Relaxed structures: CdIn2O4

In CdIn2O4, one Cd atom in 4 was replaced by Mo, Sn or Te. All runs used one cell of 28 atoms, in which the atoms and the lattice relaxed.

Mo substituting for Cd in CdIn2O4 (I41/amd), 1 in 4, spin-polarized, relaxed in r2SCAN:
{"group": "P-4m2", "cell": {"a": 6.529, "c": 9.252}, "sites": [["Cd", "1d", 0, 0, 0.5], ["Cd", "2g", 0, 0.5, 0.7472], ["In", "4j", 0, 0.2465, 0.1232], ["In", "4k", 0.2507, 0.5, 0.3766], ["Mo", "1b", 0.5, 0.5, 0], ["O", "4j", 0, 0.2263, 0.8902], ["O", "4j", 0, 0.2814, 0.3532], ["O", "4k", 0.2516, 0.5, 0.1207], ["O", "4k", 0.2786, 0.5, 0.613]]}

Mo substituting for Cd in CdIn2O4 (I41/amd), 1 in 4, spin-polarized, relaxed in PBEsol:
{"group": "P-4m2", "cell": {"a": 6.518, "c": 9.258}, "sites": [["Cd", "1d", 0, 0, 0.5], ["Cd", "2g", 0, 0.5, 0.7476], ["In", "4j", 0, 0.2463, 0.1233], ["In", "4k", 0.2509, 0.5, 0.3769], ["Mo", "1b", 0.5, 0.5, 0], ["O", "4j", 0, 0.2275, 0.8899], ["O", "4j", 0, 0.2804, 0.354], ["O", "4k", 0.2567, 0.5, 0.1205], ["O", "4k", 0.2774, 0.5, 0.613]]}

Sn substituting for Cd in CdIn2O4 (I41/amd), 1 in 4, relaxed in r2SCAN:
{"group": "P-4m2", "cell": {"a": 6.539, "c": 9.237}, "sites": [["Cd", "1d", 0, 0, 0.5], ["Cd", "2g", 0, 0.5, 0.7499], ["In", "4j", 0, 0.2476, 0.1268], ["In", "4k", 0.2487, 0.5, 0.3775], ["O", "4j", 0, 0.2238, 0.889], ["O", "4j", 0, 0.2764, 0.3628], ["O", "4k", 0.222, 0.5, 0.1401], ["O", "4k", 0.2773, 0.5, 0.6125], ["Sn", "1b", 0.5, 0.5, 0]]}

Sn substituting for Cd in CdIn2O4 (I41/amd), 1 in 4, relaxed in PBEsol:
{"group": "P-4m2", "cell": {"a": 6.533, "c": 9.224}, "sites": [["Cd", "1d", 0, 0, 0.5], ["Cd", "2g", 0, 0.5, 0.75], ["In", "4j", 0, 0.2474, 0.1269], ["In", "4k", 0.2487, 0.5, 0.3776], ["O", "4j", 0, 0.2246, 0.8886], ["O", "4j", 0, 0.2759, 0.363], ["O", "4k", 0.2235, 0.5, 0.1391], ["O", "4k", 0.2766, 0.5, 0.613], ["Sn", "1b", 0.5, 0.5, 0]]}

Te substituting for Cd in CdIn2O4 (I41/amd), 1 in 4, spin-polarized, relaxed in r2SCAN:
28
Lattice="-4.6315 -0.04 4.6315 -4.6531 0 -4.6531 -0.0395 -9.2733 0.0395" pbc="T T T"
In -3.567 -8.061 -3.442
O -3.452 -5.916 -3.29
O -5.913 -1.332 -1.349
O -3.428 -8.05 -1.228
O -1.367 -5.916 -1.205
In -5.804 -3.546 -1.21
In -1.214 -8.061 -1.09
In -3.584 -5.864 -1.073
O -5.799 -5.736 -0.955
O -3.749 -3.77 -0.907
Cd -4.711 -0.089 0.055
O -8.278 -1.043 0.932
O -1.084 -8.268 1.08
O -3.702 -5.736 1.143
O -5.745 -3.646 1.089
In -3.446 -3.546 1.147
In -5.888 -5.836 1.231
In -1.156 -1.206 1.153
O -1.272 -3.399 1.269
O -3.308 -1.332 1.257
O -6.012 -7.997 1.355
Te -6.62 -1.971 1.963
Cd -2.369 -6.984 2.365
O -3.346 -3.359 3.342
In -3.408 -1.138 3.404
O -3.651 -8.252 3.648
O -5.589 -1.043 3.622
Cd -4.614 -4.681 4.611

Te substituting for Cd in CdIn2O4 (I41/amd), 1 in 4, spin-polarized, relaxed in PBEsol:
28
Lattice="-4.6276 -0.0307 4.6276 -4.6482 0 -4.6482 -0.0302 -9.2596 0.0302" pbc="T T T"
In -3.558 -8.049 -3.444
O -3.436 -5.901 -3.303
O -5.908 -1.322 -1.33
O -3.42 -8.037 -1.232
O -1.349 -5.901 -1.215
In -5.792 -3.537 -1.214
In -1.208 -8.049 -1.093
In -3.565 -5.842 -1.087
O -5.78 -5.725 -0.97
O -3.719 -3.733 -0.933
Cd -4.705 -0.075 0.054
O -8.275 -1.044 0.946
O -1.083 -8.251 1.079
O -3.682 -5.725 1.128
O -5.73 -3.634 1.078
In -3.438 -3.537 1.14
In -5.868 -5.83 1.216
In -1.166 -1.196 1.163
O -5.997 -7.995 1.345
O -1.264 -3.389 1.261
O -3.322 -1.322 1.257
Te -6.615 -1.968 1.964
Cd -2.364 -6.968 2.361
O -3.343 -3.353 3.339
In -3.411 -1.136 3.408
O -3.642 -8.236 3.638
O -5.598 -1.044 3.624
Cd -4.608 -4.664 4.605
